Relaxed structures: Ge5Si3

A uniaxial stress strained Ge5Si3 along [010]. Positive strain is tensile. Indices refer to the conventional cell of the ordered crystal (Cm). On the hexagonal axes of the simpler crystal in which Si and Ge aren't told apart, [010] is of the type <11-20>. The atoms and the rest of the lattice relaxed, so that the only stress is the imposed one.

Ge5Si3 (Cm), -1% uniaxial strain along [010], relaxed in PBE (GPAW):
{"group": "Cm", "cell": {"a": 14.849, "b": 3.937, "c": 6.902, "beta": 117.67}, "sites": [["Ge", "2a", 0.0355, 0, 0.3696], ["Ge", "2a", 0.2157, 0.5, 0.0537], ["Ge", "2a", 0.2807, 0, 0.9434], ["Ge", "2a", 0.4669, 0.5, 0.6365], ["Ge", "2a", 0.4697, 0, 0.1324], ["Si", "2a", 0.0302, 0.5, 0.864], ["Si", "2a", 0.2212, 0, 0.5509], ["Si", "2a", 0.2801, 0.5, 0.4496]]}

Ge5Si3 (Cm), -2% uniaxial strain along [010], relaxed in PBE (GPAW):
{"group": "Cm", "cell": {"a": 14.869, "b": 3.898, "c": 6.922, "beta": 117.72}, "sites": [["Ge", "2a", 0.0356, 0, 0.3704], ["Ge", "2a", 0.2156, 0.5, 0.0543], ["Ge", "2a", 0.2809, 0, 0.9429], ["Ge", "2a", 0.4667, 0.5, 0.6356], ["Ge", "2a", 0.4695, 0, 0.1315], ["Si", "2a", 0.0304, 0.5, 0.8647], ["Si", "2a", 0.2211, 0, 0.5514], ["Si", "2a", 0.2802, 0.5, 0.4492]]}

Ge5Si3 (Cm), -3% uniaxial strain along [010], relaxed in PBE (GPAW):
{"group": "Cm", "cell": {"a": 14.891, "b": 3.858, "c": 6.939, "beta": 117.75}, "sites": [["Ge", "2a", 0.0358, 0, 0.3713], ["Ge", "2a", 0.2154, 0.5, 0.0548], ["Ge", "2a", 0.2811, 0, 0.9424], ["Ge", "2a", 0.4666, 0.5, 0.6347], ["Ge", "2a", 0.4693, 0, 0.1306], ["Si", "2a", 0.0306, 0.5, 0.8655], ["Si", "2a", 0.2209, 0, 0.5518], ["Si", "2a", 0.2804, 0.5, 0.4488]]}

Ge5Si3 (Cm), -3% uniaxial strain along [010], other dimensions held, relaxed in PBE (GPAW):
{"group": "Cm", "cell": {"a": 14.839, "b": 3.858, "c": 6.887, "beta": 117.64}, "sites": [["Ge", "2a", 0.0359, 0, 0.3711], ["Ge", "2a", 0.2153, 0.5, 0.0544], ["Ge", "2a", 0.2811, 0, 0.9429], ["Ge", "2a", 0.4665, 0.5, 0.6349], ["Ge", "2a", 0.4692, 0, 0.1309], ["Si", "2a", 0.0306, 0.5, 0.8652], ["Si", "2a", 0.2209, 0, 0.5515], ["Si", "2a", 0.2804, 0.5, 0.4491]]}
